Relaxed structures: BiO2

In BiO2, a fraction x of the Bi atoms was replaced by Sb. Every composition used one cell of 12 atoms with 4 of these sites, and the atoms and the lattice relaxed.

Bi3SbO8 (P-1), relaxed in PBEsol (our DFT code):
{"group": "P-1", "cell": {"a": 5.066, "b": 5.536, "c": 6.541, "alpha": 105.61, "beta": 111.7, "gamma": 90.56}, "sites": [["Bi", "1f", 0.5, 0, 0.5], ["Bi", "2i", 0.2356, 0.2511, 0.9926], ["O", "2i", 0.0281, 0.4812, 0.203], ["O", "2i", 0.1902, 0.9598, 0.1741], ["O", "2i", 0.2544, 0.8334, 0.6461], ["O", "2i", 0.3571, 0.3431, 0.6367], ["Sb", "1g", 0, 0.5, 0.5]]}

BiSbO4 (P1), relaxed in PBEsol (our DFT code):
12
Lattice="6.1329 -2.5794 0.0644 6.0772 2.4477 0.0762 -1.6222 0.0303 5.2406" pbc="T T T"
Bi 9.128 1.158 0.118
O 4.997 -2.07 0.265
O 8.059 -0.497 0.933
Sb 5.648 1.421 1.39
O 3.275 -0.308 1.885
O 0.439 0.365 2.519
Sb 2.244 1.23 2.647
O 10.169 -0.487 2.828
O 7.28 0.114 3.544
Bi 4.942 -1.306 3.99
O 2.57 0.315 4.404
O 5.561 1.955 5.151

BiSbO4 (P1), relaxed in BEEF-vdW (VASP):
12
Lattice="6.2383 -2.6268 0.112 6.1753 2.4774 0.1249 -1.61 0.034 5.3845" pbc="T T T"
Bi 9.277 1.162 0.194
O 5.084 -2.102 0.331
O 8.192 -0.477 1.086
Sb 5.756 1.478 1.473
O 3.345 -0.27 1.914
O 0.473 0.368 2.578
Sb 2.301 1.245 2.742
O 10.347 -0.502 2.998
O 7.428 0.053 3.759
Bi 5.051 -1.367 4.142
O 2.65 0.275 4.489
O 5.692 1.982 5.34

BiSb3O8 (C2), relaxed in PBEsol (our DFT code):
{"group": "C2", "cell": {"a": 12.018, "b": 4.899, "c": 5.45, "beta": 105.1}, "sites": [["Bi", "2b", 0, 0.7451, 0.5], ["O", "4c", 0.0941, 0.0915, 0.7186], ["O", "4c", 0.0951, 0.9123, 0.2126], ["O", "4c", 0.1859, 0.4598, 0.4281], ["O", "4c", 0.1868, 0.5567, 0.9204], ["Sb", "2a", 0, 0.211, 0], ["Sb", "4c", 0.2491, 0.2517, 0.7522]]}

SbO2 (C2/c), relaxed in BEEF-vdW (VASP):
{"group": "C2/c", "cell": {"a": 12.237, "b": 4.934, "c": 5.501, "beta": 104.16}, "sites": [["O", "8f", 0.0937, 0.0878, 0.9654], ["O", "8f", 0.1895, 0.4532, 0.6791], ["Sb", "4c", 0.25, 0.25, 0], ["Sb", "4e", 0, 0.2132, 0.25]]}
